Relaxed structures: SrCa2ZnO4

In SrCa2ZnO4, one Zn atom in 4 was replaced by Al or Hg. All runs used one cell of 32 atoms, in which the atoms and the lattice relaxed.

SrCa2ZnO4 (Cmcm), relaxed in r2SCAN+SOC:
{"group": "Cmcm", "cell": {"a": 3.381, "b": 11.418, "c": 11.67}, "sites": [["Ca", "8f", 0, 0.3701, 0.5433], ["O", "4a", 0, 0, 0], ["O", "4c", 0, 0.4393, 0.75], ["O", "8f", 0, 0.2638, 0.1225], ["Sr", "4c", 0, 0.1123, 0.75], ["Zn", "4c", 0, 0.1554, 0.25]]}

SrCa2ZnO4 (Cmcm), relaxed in HSEsol:
{"group": "Cmcm", "cell": {"a": 3.348, "b": 11.311, "c": 11.574}, "sites": [["Ca", "8f", 0, 0.3701, 0.5429], ["O", "4a", 0, 0, 0], ["O", "4c", 0, 0.4404, 0.75], ["O", "8f", 0, 0.2634, 0.1227], ["Sr", "4c", 0, 0.1134, 0.75], ["Zn", "4c", 0, 0.1542, 0.25]]}

SrCa2ZnO4 (Cmcm), relaxed in HSE06:
{"group": "Cmcm", "cell": {"a": 3.38, "b": 11.426, "c": 11.713}, "sites": [["Ca", "8f", 0, 0.3703, 0.5426], ["O", "4a", 0, 0, 0], ["O", "4c", 0, 0.4402, 0.75], ["O", "8f", 0, 0.2633, 0.1227], ["Sr", "4c", 0, 0.1133, 0.75], ["Zn", "4c", 0, 0.1547, 0.25]]}

Al substituting for Zn in SrCa2ZnO4 (Cmcm), 1 in 4, relaxed in r2SCAN:
32
Lattice="-1.7159 5.7199 0 6.8524 -0.0031 0 -3.4262 0.0015 -11.6829" pbc="T T T"
O 3.444 0.104 -11.451
Ca -3.475 4.245 -11.162
Ca 0.048 4.26 -11.16
O 1.661 2.616 -10.266
O -1.704 2.785 -10.161
Sr 3.389 1.104 -8.762
Sr 0.037 1.302 -8.762
Al -1.723 3.862 -8.762
Zn 1.739 3.862 -8.762
O -3.114 4.944 -8.762
O -0.295 4.911 -8.762
O -1.704 2.785 -7.363
O 1.661 2.616 -7.258
Ca 3.378 4.242 -6.362
Ca 0.048 4.26 -6.364
O 3.444 0.104 -6.074
O -1.725 5.635 -5.629
Ca -1.714 1.506 -5.354
Ca 1.722 1.493 -5.303
O 3.44 3.004 -4.455
O -0.01 3.025 -4.448
Sr -1.722 4.509 -3.247
O 1.71 0.745 -2.902
O 5.136 0.743 -2.94
Zn -0.001 1.833 -2.924
Zn 3.425 1.831 -2.918
Sr 1.704 4.508 -2.595
O 0.014 3.006 -1.386
O 3.416 3.024 -1.394
Ca 1.712 1.504 -0.487
Ca 5.149 1.491 -0.539
O 1.701 5.633 -0.212

Al substituting for Zn in SrCa2ZnO4 (Cmcm), 1 in 4, relaxed in PBEsol:
32
Lattice="-1.7031 5.6905 0 6.7957 -0.0048 0 -3.3978 0.0024 -11.6358" pbc="T T T"
O 3.414 0.109 -11.361
Ca -3.446 4.225 -11.126
Ca 0.044 4.238 -11.123
O 1.647 2.616 -10.226
O -1.688 2.768 -10.126
Sr 3.364 1.113 -8.727
Sr 0.036 1.308 -8.727
Al -1.711 3.855 -8.727
Zn 1.727 3.855 -8.727
O -3.132 4.924 -8.727
O -0.263 4.9 -8.727
O -1.688 2.768 -7.328
O 1.647 2.616 -7.228
Ca 0.044 4.238 -6.331
Ca 3.35 4.22 -6.327
O 3.414 0.109 -6.093
O -1.712 5.607 -5.617
Ca -1.701 1.494 -5.333
Ca 1.708 1.484 -5.285
O -0.009 3.01 -4.434
O 3.41 2.991 -4.442
Sr -1.707 4.475 -3.232
O 1.696 0.708 -2.892
O 5.094 0.706 -2.926
Zn -0.001 1.811 -2.912
Zn 3.396 1.809 -2.906
Sr 1.69 4.473 -2.586
O 0.013 2.993 -1.376
O 3.389 3.008 -1.384
Ca 1.697 1.492 -0.485
Ca 5.106 1.481 -0.533
O 1.685 5.604 -0.201

Al substituting for Zn in SrCa2ZnO4 (Cmcm), 1 in 4, relaxed in r2SCAN+SOC:
32
Lattice="-1.714 5.719 0 6.8499 -0.0016 0 -3.4249 0.0008 -11.6746" pbc="T T T"
O 3.441 0.103 -11.454
Ca -3.472 4.246 -11.157
Ca 0.047 4.26 -11.155
O 1.662 2.615 -10.26
O -1.704 2.784 -10.155
Sr 3.391 1.104 -8.756
Sr 0.038 1.301 -8.756
Al -1.722 3.862 -8.756
Zn 1.74 3.858 -8.756
O -3.114 4.943 -8.756
O -0.292 4.907 -8.756
O -1.704 2.784 -7.357
O 1.662 2.615 -7.252
Ca 3.378 4.245 -6.355
Ca 0.047 4.26 -6.357
O 3.441 0.103 -6.058
O -1.724 5.639 -5.63
Ca -1.713 1.506 -5.349
Ca 1.722 1.493 -5.298
O -0.009 3.028 -4.442
O 3.439 3.009 -4.449
Sr -1.72 4.505 -3.226
O 1.711 0.744 -2.902
O 5.136 0.743 -2.936
Zn 0 1.83 -2.922
Zn 3.425 1.829 -2.915
Sr 1.705 4.504 -2.611
O 0.014 3.01 -1.389
O 3.416 3.027 -1.395
Ca 1.712 1.505 -0.488
Ca 5.147 1.492 -0.539
O 1.701 5.638 -0.207

Al substituting for Zn in SrCa2ZnO4 (Cmcm), 1 in 4, relaxed in HSE06:
32
Lattice="-1.7156 5.725 0 6.8536 -0.0025 0 -3.4268 0.0012 -11.7265" pbc="T T T"
O 3.444 0.093 -11.517
Ca -3.474 4.251 -11.208
Ca 0.048 4.263 -11.208
O 1.66 2.614 -10.301
O -1.705 2.788 -10.192
Sr 3.39 1.123 -8.795
Sr 0.038 1.303 -8.795
Al -1.721 3.868 -8.795
Zn 1.736 3.865 -8.795
O -3.116 4.947 -8.795
O -0.29 4.913 -8.795
O -1.705 2.788 -7.398
O 1.66 2.614 -7.289
Ca 3.38 4.249 -6.381
Ca 0.048 4.263 -6.382
O 3.444 0.093 -6.073
O -1.725 5.637 -5.641
Ca -1.716 1.505 -5.376
Ca 1.725 1.494 -5.326
O -0.019 3.023 -4.468
O 3.45 3.002 -4.478
Sr -1.722 4.525 -3.286
O 1.712 0.748 -2.92
O 5.138 0.747 -2.943
Zn 0 1.842 -2.934
Zn 3.427 1.841 -2.929
Sr 1.705 4.523 -2.577
O 0.024 3.004 -1.385
O 3.407 3.022 -1.395
Ca 1.71 1.504 -0.487
Ca 5.152 1.493 -0.537
O 1.702 5.636 -0.223

Hg substituting for Zn in SrCa2ZnO4 (Cmcm), 1 in 4, relaxed in r2SCAN:
32
Lattice="-1.7014 5.7645 0 6.811 0.0016 0 -3.4055 -0.0008 -11.8068" pbc="T T T"
O -1.691 5.755 -11.736
Ca -3.408 4.245 -11.356
Ca 0.004 4.23 -11.373
O -1.721 2.619 -10.467
O 1.698 2.787 -10.362
Sr -0.004 1.371 -8.855
Sr 3.412 1.432 -8.855
Zn 1.698 4.041 -8.855
Hg -1.679 4.126 -8.855
O -3.573 5.263 -8.855
O 0.175 5.296 -8.855
O 1.698 2.787 -7.349
O -1.721 2.619 -7.243
Ca 3.403 4.246 -6.355
Ca 0.004 4.23 -6.338
O -1.691 5.755 -5.974
O 1.697 5.633 -5.606
Ca 1.698 1.463 -5.388
Ca -1.691 1.443 -5.323
O 0.016 2.979 -4.458
O 3.394 2.998 -4.466
Sr 1.703 4.485 -3.174
O 1.703 0.7 -2.96
Zn 3.407 1.784 -2.965
O 5.109 0.701 -2.943
Zn 0.001 1.783 -2.939
Sr -1.703 4.484 -2.729
O -0.011 2.997 -1.437
O 3.421 2.979 -1.446
Ca 1.714 1.444 -0.581
Ca 5.104 1.464 -0.515
O -1.709 5.633 -0.297

Hg substituting for Zn in SrCa2ZnO4 (Cmcm), 1 in 4, relaxed in PBEsol:
32
Lattice="-1.6908 5.7315 0 6.7685 0.0015 0 -3.3842 -0.0008 -11.7501" pbc="T T T"
O -1.68 5.726 -11.67
Ca -3.385 4.22 -11.301
Ca 0.003 4.205 -11.318
O -1.712 2.602 -10.418
O 1.689 2.769 -10.314
Sr -0.004 1.366 -8.813
Sr 3.39 1.433 -8.813
Zn 1.687 4.026 -8.813
Hg -1.668 4.103 -8.813
O -3.547 5.254 -8.813
O 0.169 5.286 -8.813
O 1.689 2.769 -7.311
O -1.712 2.602 -7.207
Ca 0.003 4.205 -6.307
Ca 3.383 4.221 -6.324
O -1.68 5.726 -5.955
O 1.686 5.595 -5.568
Ca 1.687 1.452 -5.364
Ca -1.68 1.434 -5.298
O 3.371 2.983 -4.451
O 0.018 2.962 -4.443
Sr 1.692 4.46 -3.178
Zn 3.385 1.771 -2.951
O 1.693 0.677 -2.945
O 5.077 0.677 -2.93
Zn 0.001 1.77 -2.924
Sr -1.692 4.459 -2.697
O -0.013 2.982 -1.424
O 3.402 2.963 -1.432
Ca 1.704 1.434 -0.578
Ca 5.072 1.453 -0.511
O -1.698 5.594 -0.307

Hg substituting for Zn in SrCa2ZnO4 (Cmcm), 1 in 4, relaxed in r2SCAN+SOC:
32
Lattice="-1.7008 5.763 0 6.8091 0.0018 0 -3.4046 -0.0009 -11.8047" pbc="T T T"
O -1.69 5.755 -11.737
Ca -3.406 4.245 -11.352
Ca 0.004 4.231 -11.369
O -1.721 2.618 -10.464
O 1.698 2.785 -10.36
Sr -0.004 1.366 -8.854
Sr 3.41 1.429 -8.854
Zn 1.697 4.037 -8.854
Hg -1.677 4.118 -8.854
O -3.569 5.257 -8.854
O 0.172 5.29 -8.854
O 1.698 2.785 -7.347
O -1.721 2.618 -7.243
Ca 3.403 4.246 -6.355
Ca 0.004 4.231 -6.338
O -1.69 5.755 -5.97
O 1.697 5.634 -5.608
Ca 1.698 1.464 -5.386
Ca -1.691 1.444 -5.321
O 0.015 2.98 -4.457
O 3.393 2.999 -4.465
Sr 1.703 4.485 -3.172
O 1.703 0.701 -2.96
Zn 3.406 1.785 -2.964
O 5.107 0.702 -2.943
Zn 0.001 1.784 -2.938
Sr -1.702 4.484 -2.73
O -0.011 2.998 -1.437
O 3.42 2.981 -1.445
Ca 1.713 1.445 -0.581
Ca 5.102 1.465 -0.516
O -1.708 5.633 -0.294

Hg substituting for Zn in SrCa2ZnO4 (Cmcm), 1 in 4, relaxed in HSEsol:
32
Lattice="-1.6838 5.7083 0 6.7389 0.0011 0 -3.3695 -0.0006 -11.7151" pbc="T T T"
O -1.673 5.704 -11.629
Ca -3.37 4.202 -11.27
Ca 0.001 4.188 -11.286
O -1.705 2.606 -10.378
O 1.682 2.764 -10.278
Sr -0.004 1.363 -8.786
Sr 3.375 1.423 -8.786
Zn 1.68 4.012 -8.786
Hg -1.663 4.092 -8.786
O -3.525 5.219 -8.786
O 0.162 5.248 -8.786
O 1.682 2.764 -7.294
O -1.705 2.606 -7.195
Ca 0.001 4.188 -6.286
Ca 3.369 4.204 -6.302
O -1.673 5.704 -5.943
O 1.678 5.574 -5.554
Ca 1.68 1.448 -5.351
Ca -1.673 1.431 -5.288
O 0.017 2.943 -4.425
O 3.356 2.963 -4.433
Sr 1.684 4.437 -3.171
O 1.686 0.683 -2.934
O 5.055 0.684 -2.923
Zn 0.001 1.757 -2.915
Zn 3.371 1.757 -2.942
Sr -1.685 4.436 -2.686
O 3.387 2.943 -1.432
O -0.013 2.963 -1.424
Ca 1.697 1.431 -0.57
Ca 5.049 1.449 -0.506
O -1.691 5.573 -0.303

Hg substituting for Zn in SrCa2ZnO4 (Cmcm), 1 in 4, relaxed in HSE06:
32
Lattice="-1.7003 5.7673 0 6.8036 0.0007 0 -3.4018 -0.0003 -11.8714" pbc="T T T"
O -1.69 5.761 -11.785
Ca -3.4 4.243 -11.426
Ca -0.001 4.229 -11.44
O -1.722 2.633 -10.515
O 1.698 2.793 -10.413
Sr -0.003 1.378 -8.904
Sr 3.407 1.432 -8.904
Zn 1.697 4.049 -8.904
Hg -1.682 4.129 -8.904
O -3.559 5.27 -8.904
O 0.163 5.296 -8.904
O 1.698 2.793 -7.394
O -1.722 2.633 -7.292
Ca -0.001 4.229 -6.368
Ca 3.404 4.244 -6.381
O -1.69 5.761 -6.022
O 1.694 5.629 -5.631
Ca -1.687 1.445 -5.362
Ca 1.694 1.46 -5.425
O 0.023 2.97 -4.49
O 3.383 2.99 -4.495
Sr 1.7 4.495 -3.248
O 1.702 0.695 -2.969
O 5.104 0.696 -2.966
Zn 0.001 1.788 -2.956
Zn 3.403 1.788 -2.98
Sr -1.702 4.494 -2.688
O -0.019 2.99 -1.44
O 3.425 2.97 -1.446
Ca 1.715 1.445 -0.574
Ca 5.096 1.46 -0.51
O -1.707 5.628 -0.304
